Relaxed structures: InSiTe3

Shear strain was applied to InSiTe3 between [11-20] and [1-100]. The strain is the decrease of the right angle between them, in hundredths of a radian. Only the atoms relaxed in the strained cells.

InSiTe3 (P-31m), relaxed in r2SCAN+D3(BJ) (VASP):
{"group": "P-31m", "cell": {"a": 7.075, "c": 7.216}, "sites": [["In", "2c", "1/3", "2/3", 0], ["Si", "2e", 0, 0, 0.1599], ["Te", "6k", 0, 0.3386, 0.2626]]}

InSiTe3 (P-31m), +1.5% shear strain between [11-20] and [1-100], relaxed in r2SCAN+D3(BJ) (VASP):
{"group": "P-1", "cell": {"a": 7.028, "b": 7.074, "c": 7.214, "alpha": 90.0, "beta": 90.0, "gamma": 119.35}, "sites": [["In", "2i", 0.3335, 0.6676, 0], ["Si", "2i", 0.0007, 0.0003, 0.84], ["Te", "2i", 0.0004, 0.6616, 0.7374], ["Te", "2i", 0.3378, 0.3376, 0.7377], ["Te", "2i", 0.3394, 0.9997, 0.2631]]}

InSiTe3 (P-31m), +1.5% shear strain between [11-20] and [1-100], relaxed in rev-vdW-DF2 (VASP):
{"group": "P-1", "cell": {"a": 7.07, "b": 7.116, "c": 7.116, "alpha": 90.0, "beta": 119.35, "gamma": 90.0}, "sites": [["In", "2i", 0.3334, 0, 0.6674], ["Si", "2i", 0.0007, 0.8365, 0.0003], ["Te", "2i", 0.0004, 0.7296, 0.6607], ["Te", "2i", 0.3386, 0.7298, 0.3384], ["Te", "2i", 0.3404, 0.2706, 0.9998]]}

InSiTe3 (P-31m), +3% shear strain between [11-20] and [1-100], relaxed in r2SCAN+D3(BJ) (VASP):
{"group": "P-1", "cell": {"a": 6.982, "b": 7.075, "c": 7.214, "alpha": 90.0, "beta": 90.0, "gamma": 118.71}, "sites": [["In", "2i", 0.3336, 0.6684, 0.0001], ["Si", "2i", 0.0014, 0.0006, 0.8401], ["Te", "2i", 0.001, 0.6619, 0.7374], ["Te", "2i", 0.3368, 0.3366, 0.738], ["Te", "2i", 0.3402, 0.9996, 0.2635]]}

InSiTe3 (P-31m), +3% shear strain between [11-20] and [1-100], relaxed in rev-vdW-DF2 (VASP):
{"group": "P-1", "cell": {"a": 7.024, "b": 7.116, "c": 7.117, "alpha": 90.0, "beta": 118.71, "gamma": 90.0}, "sites": [["In", "2i", 0.3336, 0, 0.6685], ["Si", "2i", 0.0014, 0.8365, 0.0006], ["Te", "2i", 0.0007, 0.7297, 0.6608], ["Te", "2i", 0.3376, 0.73, 0.3373], ["Te", "2i", 0.3412, 0.2709, 0.9996]]}

InSiTe3 (P-31m), +4.5% shear strain between [11-20] and [1-100], relaxed in r2SCAN+D3(BJ) (VASP):
{"group": "P-1", "cell": {"a": 6.937, "b": 7.076, "c": 7.214, "alpha": 90.0, "beta": 90.0, "gamma": 118.05}, "sites": [["In", "2i", 0.3338, 0.6694, 0.0002], ["Si", "2i", 0.0021, 0.0009, 0.8401], ["Te", "2i", 0.0016, 0.6622, 0.7374], ["Te", "2i", 0.3359, 0.3355, 0.7383], ["Te", "2i", 0.3409, 0.9993, 0.2639]]}

InSiTe3 (P-31m), +4.5% shear strain between [11-20] and [1-100], relaxed in rev-vdW-DF2 (VASP):
{"group": "P-1", "cell": {"a": 6.978, "b": 7.116, "c": 7.118, "alpha": 90.0, "beta": 118.05, "gamma": 90.0}, "sites": [["In", "2i", 0.3338, 0.0002, 0.6693], ["Si", "2i", 0.0022, 0.8365, 0.0009], ["Te", "2i", 0.0012, 0.7297, 0.6611], ["Te", "2i", 0.3364, 0.7302, 0.3362], ["Te", "2i", 0.3421, 0.2712, 0.9995]]}
